Relaxed structures: MnFe2Co2

The amount of Ga in MnFe2Co2 was varied, by putting it in place of one Fe atom (next to 9 Fe and 3 Mn) in cells of 40 and 10 atoms. In each cell the atoms and the lattice relaxed.

MnFe2Co2 (P3m1), spin-polarized, relaxed in r2SCAN:
{"group": "P3m1", "cell": {"a": 2.565, "c": 21.171}, "sites": [["Co", "1a", 0, 0, 0.1584], ["Co", "1c", "2/3", "1/3", 0.2492], ["Co", "1c", "2/3", "1/3", 0.4462], ["Co", "1c", "2/3", "1/3", 0.6456], ["Fe", "1a", 0, 0, 0.3489], ["Fe", "1a", 0, 0, 0.7466], ["Fe", "1c", "2/3", "1/3", 0.0579], ["Fe", "1c", "2/3", "1/3", 0.8499], ["Mn", "1a", 0, 0, 0.5426], ["Mn", "1a", 0, 0, 0.9547]]}

MnFe2Co2 (P3m1), spin-polarized, relaxed in HSE06:
{"group": "P3m1", "cell": {"a": 2.624, "c": 22.014}, "sites": [["Co", "1a", 0, 0, 0.1551], ["Co", "1c", "2/3", "1/3", 0.2495], ["Co", "1c", "2/3", "1/3", 0.4499], ["Co", "1c", "2/3", "1/3", 0.6468], ["Fe", "1a", 0, 0, 0.3516], ["Fe", "1a", 0, 0, 0.7487], ["Fe", "1c", "2/3", "1/3", 0.0542], ["Fe", "1c", "2/3", "1/3", 0.8505], ["Mn", "1a", 0, 0, 0.5422], ["Mn", "1a", 0, 0, 0.9514]]}

MnFe2Co2 (P3m1), spin-polarized, relaxed in HISS:
{"group": "P3m1", "cell": {"a": 2.69, "c": 22.029}, "sites": [["Co", "1a", 0, 0, 0.1561], ["Co", "1c", "2/3", "1/3", 0.2486], ["Co", "1c", "2/3", "1/3", 0.4516], ["Co", "1c", "2/3", "1/3", 0.6454], ["Fe", "1a", 0, 0, 0.3475], ["Fe", "1a", 0, 0, 0.7468], ["Fe", "1c", "2/3", "1/3", 0.0548], ["Fe", "1c", "2/3", "1/3", 0.8495], ["Mn", "1a", 0, 0, 0.5488], ["Mn", "1a", 0, 0, 0.9511]]}

Ga substituting for Fe (next to 9 Fe and 3 Mn) in MnFe2Co2 (P3m1), 6.25% Ga, spin-polarized, relaxed in r2SCAN:
{"group": "P3m1", "cell": {"a": 5.129, "c": 21.193}, "sites": [["Co", "1a", 0, 0, 0.2479], ["Co", "1a", 0, 0, 0.4467], ["Co", "1a", 0, 0, 0.6476], ["Co", "1c", "2/3", "1/3", 0.1571], ["Co", "3d", 0.0008, 0.5004, 0.2477], ["Co", "3d", 0.0017, 0.5009, 0.6461], ["Co", "3d", 0.1665, 0.3331, 0.157], ["Co", "3d", 0.5009, 0.0019, 0.4478], ["Fe", "1a", 0, 0, 0.0569], ["Fe", "1c", "2/3", "1/3", 0.3471], ["Fe", "1c", "2/3", "1/3", 0.7407], ["Fe", "3d", 0.0006, 0.5003, 0.0568], ["Fe", "3d", 0.1675, 0.335, 0.3479], ["Fe", "3d", 0.1678, 0.3356, 0.7458], ["Fe", "3d", 0.5024, 0.0049, 0.8484], ["Ga", "1a", 0, 0, 0.848], ["Mn", "1c", "2/3", "1/3", 0.5507], ["Mn", "1c", "2/3", "1/3", 0.9561], ["Mn", "3d", 0.1667, 0.3334, 0.5489], ["Mn", "3d", 0.1676, 0.3353, 0.954]]}

Ga substituting for Fe (next to 9 Fe and 3 Mn) in MnFe2Co2 (P3m1), 6.25% Ga, spin-polarized, relaxed in PBEsol (doubtful):
{"group": "P3m1", "cell": {"a": 4.898, "c": 19.752}, "sites": [["Co", "1a", 0, 0, 0.2493], ["Co", "1a", 0, 0, 0.4537], ["Co", "1a", 0, 0, 0.6475], ["Co", "1c", "2/3", "1/3", 0.1484], ["Co", "3d", 0.0001, 0.5, 0.4537], ["Co", "3d", 0.0008, 0.5004, 0.6478], ["Co", "3d", 0.1668, 0.3336, 0.1484], ["Co", "3d", 0.5, 0, 0.2486], ["Fe", "1a", 0, 0, 0.0489], ["Fe", "1c", "2/3", "1/3", 0.3511], ["Fe", "1c", "2/3", "1/3", 0.7496], ["Fe", "3d", 0.0012, 0.5006, 0.0481], ["Fe", "3d", 0.0026, 0.5013, 0.8497], ["Fe", "3d", 0.1667, 0.3334, 0.3519], ["Fe", "3d", 0.1703, 0.3406, 0.7473], ["Ga", "1a", 0, 0, 0.8489], ["Mn", "1c", "2/3", "1/3", 0.5508], ["Mn", "1c", "2/3", "1/3", 0.9516], ["Mn", "3d", 0.167, 0.3339, 0.5506], ["Mn", "3d", 0.1676, 0.3352, 0.954]]}

Ga substituting for Fe (next to 9 Fe and 3 Mn) in MnFe2Co2 (P3m1), 25% Ga, spin-polarized, relaxed in r2SCAN:
10
Lattice="2.6282 0 0 -1.3141 2.2761 0 0 0 20.558" pbc="T T T"
Fe 1.314 0.759 1.218
Co 0 0 3.301
Co 1.314 0.759 5.18
Fe 0 0 7.208
Co 1.314 0.759 9.09
Mn 0 0 11.169
Co 1.314 0.759 13.238
Fe 0 0 15.29
Ga 1.314 0.759 17.435
Mn 0 0 19.661

Ga substituting for Fe (next to 9 Fe and 3 Mn) in MnFe2Co2 (P3m1), 25% Ga, spin-polarized, relaxed in PBEsol (doubtful):
10
Lattice="2.4899 0 0 -1.245 2.1564 0 0 0 19.7426" pbc="T T T"
Fe 1.245 0.719 1.001
Co 0 0 2.951
Co 1.245 0.719 4.917
Fe 0 0 6.941
Co 1.245 0.719 8.928
Mn 0 0 10.83
Co 1.245 0.719 12.741
Fe 0 0 14.702
Ga 1.245 0.719 16.793
Mn 0 0 18.908

Ga substituting for Fe (next to 9 Fe and 3 Mn) in MnFe2Co2 (P3m1), 25% Ga, spin-polarized, relaxed in HSE06:
10
Lattice="2.7256 0 0 -1.3628 2.3605 0 0 0 21.0336" pbc="T T T"
Fe 1.363 0.787 1.262
Co 0 0 3.386
Co 1.363 0.787 5.276
Fe 0 0 7.382
Co 1.363 0.787 9.267
Mn 0 0 11.447
Co 1.363 0.787 13.543
Fe 0 0 15.658
Ga 1.363 0.787 17.833
Mn 0 0 20.115

Ga substituting for Fe (next to 9 Fe and 3 Mn) in MnFe2Co2 (P3m1), 25% Ga, spin-polarized, relaxed in HISS:
10
Lattice="2.7475 0 0 -1.3738 2.3794 0 0 0 21.3529" pbc="T T T"
Fe 1.374 0.793 1.214
Co 0 0 3.468
Co 1.374 0.793 5.511
Fe 0 0 7.417
Co 1.374 0.793 9.402
Mn 0 0 11.618
Co 1.374 0.793 13.737
Fe 0 0 15.936
Ga 1.374 0.793 18.09
Mn 0 0 20.372
